Relaxed structures: LiGeP

In LiGeP, a fraction x of the P atoms was replaced by As. Every composition used one cell of 12 atoms with 4 of these sites, and the atoms and the lattice relaxed.

LiGeP (R3m), relaxed in B3PW91 (VASP):
{"group": "R3m", "cell": {"a": 3.578, "c": 15.485}, "sites": [["Ge", "3a", 0, 0, 0.1966], ["Li", "3a", 0, 0, 0.0045], ["P", "3a", 0, 0, 0.7853]]}

LiGeP (R3m), relaxed in HSE06 (our DFT code):
{"group": "R3m", "cell": {"a": 3.565, "c": 15.393}, "sites": [["Ge", "3a", 0, 0, 0.8031], ["Li", "3a", 0, 0, 0.9956], ["P", "3a", 0, 0, 0.2149]]}

Li4Ge4AsP3 (R3m), relaxed in PBEsol (our DFT code):
{"group": "R3m", "cell": {"a": 7.214, "c": 14.703}, "sites": [["As", "3a", 0, 0, 0.7595], ["Ge", "3a", 0, 0, 0.1971], ["Ge", "9b", 0.1772, 0.3545, 0.5347], ["Li", "3a", 0, 0, 0.0065], ["Li", "9b", 0.0371, 0.5185, 0.0013], ["P", "9b", 0.1715, 0.343, 0.1248]]}

Li4Ge4AsP3 (R3m), relaxed in HSE06 (our DFT code):
{"group": "R3m", "cell": {"a": 7.206, "c": 15.338}, "sites": [["As", "3a", 0, 0, 0.7762], ["Ge", "3a", 0, 0, 0.1955], ["Ge", "9b", 0.1679, 0.3357, 0.5322], ["Li", "3a", 0, 0, 0.0039], ["Li", "9b", 0.0205, 0.5103, 0.0034], ["P", "9b", 0.1688, 0.3376, 0.1212]]}

Li2Ge2AsP (Pm), relaxed in r2SCAN (our DFT code) (doubtful):
{"group": "Pm", "cell": {"a": 5.504, "b": 3.656, "c": 6.335, "beta": 112.57}, "sites": [["As", "1a", 0.3422, 0, 0.7777], ["Ge", "1a", 0.5938, 0, 0.1992], ["Ge", "1b", 0.6035, 0.5, 0.7012], ["Li", "1a", 0.0077, 0, 0.0171], ["Li", "1b", 0.0024, 0.5, 0.4839], ["P", "1b", 0.3688, 0.5, 0.2936]]}

Li2Ge2AsP (Pm), relaxed in PBEsol (our DFT code):
{"group": "Pm", "cell": {"a": 5.339, "b": 3.648, "c": 6.323, "beta": 113.28}, "sites": [["As", "1a", 0.3149, 0, 0.7639], ["Ge", "1a", 0.5972, 0, 0.1881], ["Ge", "1b", 0.6113, 0.5, 0.7202], ["Li", "1a", 0.0172, 0, 0.0352], ["Li", "1b", 0.9914, 0.5, 0.4604], ["P", "1b", 0.3864, 0.5, 0.3049]]}

Li2Ge2AsP (Pm), relaxed in B3PW91 (VASP):
{"group": "Pm", "cell": {"a": 5.557, "b": 3.655, "c": 6.334, "beta": 112.35}, "sites": [["As", "1a", 0.3418, 0, 0.7776], ["Ge", "1a", 0.5914, 0, 0.1988], ["Ge", "1b", 0.6012, 0.5, 0.7002], ["Li", "1a", 0.0098, 0, 0.0183], ["Li", "1b", 0.0061, 0.5, 0.4846], ["P", "1b", 0.3681, 0.5, 0.2934]]}

Li2Ge2AsP (Pm), relaxed in HSE06 (our DFT code):
{"group": "Pm", "cell": {"a": 5.518, "b": 3.642, "c": 6.313, "beta": 112.55}, "sites": [["As", "1a", 0.337, 0, 0.775], ["Ge", "1a", 0.5917, 0, 0.1963], ["Ge", "1b", 0.6032, 0.5, 0.705], ["Li", "1a", 0.0106, 0, 0.0223], ["Li", "1b", 0.0039, 0.5, 0.4781], ["P", "1b", 0.372, 0.5, 0.2961]]}

Li4Ge4As3P (R3m), relaxed in PBEsol (our DFT code):
{"group": "R3m", "cell": {"a": 7.387, "c": 14.662}, "sites": [["As", "9b", 0.0124, 0.5062, 0.2782], ["Ge", "3a", 0, 0, 0.7097], ["Ge", "9b", 0.013, 0.5065, 0.7005], ["Li", "3a", 0, 0, 0.4898], ["Li", "9b", 0.184, 0.368, 0.8367], ["P", "3a", 0, 0, 0.2999]]}

Li4Ge4As3P (R3m), relaxed in HSE06 (our DFT code):
{"group": "R3m", "cell": {"a": 7.372, "c": 15.224}, "sites": [["As", "9b", 0.0069, 0.5035, 0.2815], ["Ge", "3a", 0, 0, 0.7045], ["Ge", "9b", 0.0046, 0.5023, 0.6991], ["Li", "3a", 0, 0, 0.4963], ["Li", "9b", 0.1785, 0.3571, 0.8361], ["P", "3a", 0, 0, 0.2948]]}

LiGeAs (R3m), relaxed in r2SCAN (our DFT code):
{"group": "R3m", "cell": {"a": 3.744, "c": 15.126}, "sites": [["As", "3a", 0, 0, 0.7852], ["Ge", "3a", 0, 0, 0.2021], ["Li", "3a", 0, 0, 0.9992]]}

LiGeAs (R3m), relaxed in PBEsol (our DFT code):
{"group": "R3m", "cell": {"a": 3.749, "c": 14.612}, "sites": [["As", "3a", 0, 0, 0.7839], ["Ge", "3a", 0, 0, 0.2043], ["Li", "3a", 0, 0, 0.9983]]}

LiGeAs (R3m), relaxed in HSE06 (our DFT code):
{"group": "R3m", "cell": {"a": 3.726, "c": 15.263}, "sites": [["As", "3a", 0, 0, 0.785], ["Ge", "3a", 0, 0, 0.2015], ["Li", "3a", 0, 0, 0.9999]]}
